Tetragonal LaYSbO4I from first principles

This crystal was built from LaBi2O4I (P4/mmm) by replacing Bi by Y, then replacing 50% of the Y by Sb in an ordered pattern.

The geometry is from HSE06 (VASP, 520 eV cutoff) under symmetry constraints. Values from r2SCAN (VASP) and the machine-learned potential SevenNet-l3i5 follow a separate relaxation.

Computing times, on virtual CPUs of a shared Intel Xeon server
Method | k-points | One run
HSE06 (VASP) | 2×2×2 | 4.9 min on 12 CPUs
r2SCAN (VASP) | 5×5×5 | 4.4 min on 4 CPUs
rMGGAC (VASP) | 5×5×5 | 26 min on 6 CPUs
SevenNet-l3i5 | n/a | under 1 s on 1 CPU
One run is the wall time to compute the 16-atom cell from scratch, at fixed geometry with those k-points, plus any analysis of its bands, orbitals and charges, which differs between methods. Semilocal runs correct the energies, forces and stresses of HSE06 (VASP) for a coarse k-mesh, and a single run's time leaves them out.

Spin-orbit coupling is left out of the properties listed below, though the crystal holds I and Sb. The formation energy's elemental references include the I2 molecule. The HSE06 k-mesh is coarse, which can put its gap about 0.1 eV off.

data_LaYSbO4I
_symmetry_space_group_name_H-M 'I4/mmm'
_symmetry_Int_Tables_number 139
_cell_length_a 5.552
_cell_length_b 5.552
_cell_length_c 19.024
_cell_angle_alpha 90
_cell_angle_beta 90
_cell_angle_gamma 90
loop_
_atom_site_label
_atom_site_fract_x
_atom_site_fract_y
_atom_site_fract_z
O1 0.2451 0.2451 0.0801
I1 0 0.5 0.25
La1 0 0.5 0
Sb1 0 0 0.1265
Y1 0 0 0.3668

Property | HSE06 | r2SCAN | SevenNet-l3i5
Band gap (eV) | 2.71 | 2.15 | n/a
Formation energy (eV/atom) | −2.690 | −2.838 | −2.555
Volume per atom (Å³) | 18.32 | 18.46 | 18.93
Bulk modulus (GPa) | n/a | n/a | 55
Harmonic-mean electron mass (m_e) | n/a | 0.430 | n/a
Harmonic-mean hole mass (m_e) | n/a | 3.49 | n/a

In HSE06 the gap is indirect. mBJ in the program VASP has no result, as it failed a test of convergence.

At 0 K, SevenNet-l3i5 finds no imaginary vibration in a supercell of 64 atoms. Its HSE06 energy of mixing from LaY2O4I and LaSb2O4I in the P4/mmm structure is −52 meV/atom.